KYSn2O6 (P4/mmm)

KYSn2O6 was built from KYTi2O6 (P4/mmm; itself made from SrTiO3 by substitution) by replacing Ti by Sn.

How was it computed?
Structure relaxed by PBEsol in the program VASP. Also run on that structure: r2SCAN (VASP). Relaxed separately: the machine-learned potential MACE-MPA-0.

Computing times, on virtual CPUs of a shared server
Method | k-points | One run
PBEsol (VASP) | 8×8×4 | 2.9 min on 2 CPUs
r2SCAN (VASP) | 8×8×4 | 3.9 min on 2 CPUs
MACE-MPA-0 | n/a | under 1 s on 1 CPU
One run is the wall time to compute the 10-atom cell from scratch, at fixed geometry with those k-points, plus any analysis of its bands, orbitals and charges, which differs between methods.

A machine-learned potential finds that this structure, once disturbed, distorts and gains at least 94 meV per atom. In PBEsol, the valence edge lies off the points of symmetry and was only roughly located, which at times puts the hole mass 10% or more off.

What does the calculation predict?
Property | Method and value
Band gap (eV) | PBEsol gives 1.48, r2SCAN gives 2.17
Formation energy (eV/atom) | PBEsol gives −2.147
Volume per atom (Å³) | PBEsol gives 13.04, MACE-MPA-0 gives 13.46
Bulk modulus (GPa) | MACE-MPA-0 gives 153
Harmonic-mean electron mass (m_e) | PBEsol gives 0.221
Harmonic-mean hole mass (m_e) | PBEsol gives 1.53

In PBEsol the gap is indirect; the valence edge is mainly O p; the conduction edge is mainly Sn s and O s. Local-orbital PBE in the program SIESTA disagrees on the band gap, giving 0.66 eV.

What is known of its stability?
At 0 K, MACE-MPA-0 finds it unstable, with imaginary vibration at the zone centre (down to 120i cm⁻¹).

Where are the atoms?
The crystal is tetragonal (P4/mmm). Its primitive cell in extended XYZ format, in Å:
10
Lattice="4.0108 0 0 0 4.0108 0 0 0 8.1055" pbc="T T T"
O 0 2.005 1.678
O 2.005 0 1.678
O 2.005 2.005 0
O 0 2.005 6.428
O 2.005 0 6.428
O 2.005 2.005 4.053
K 0 0 4.053
Sn 2.005 2.005 2.032
Sn 2.005 2.005 6.073
Y 0 0 0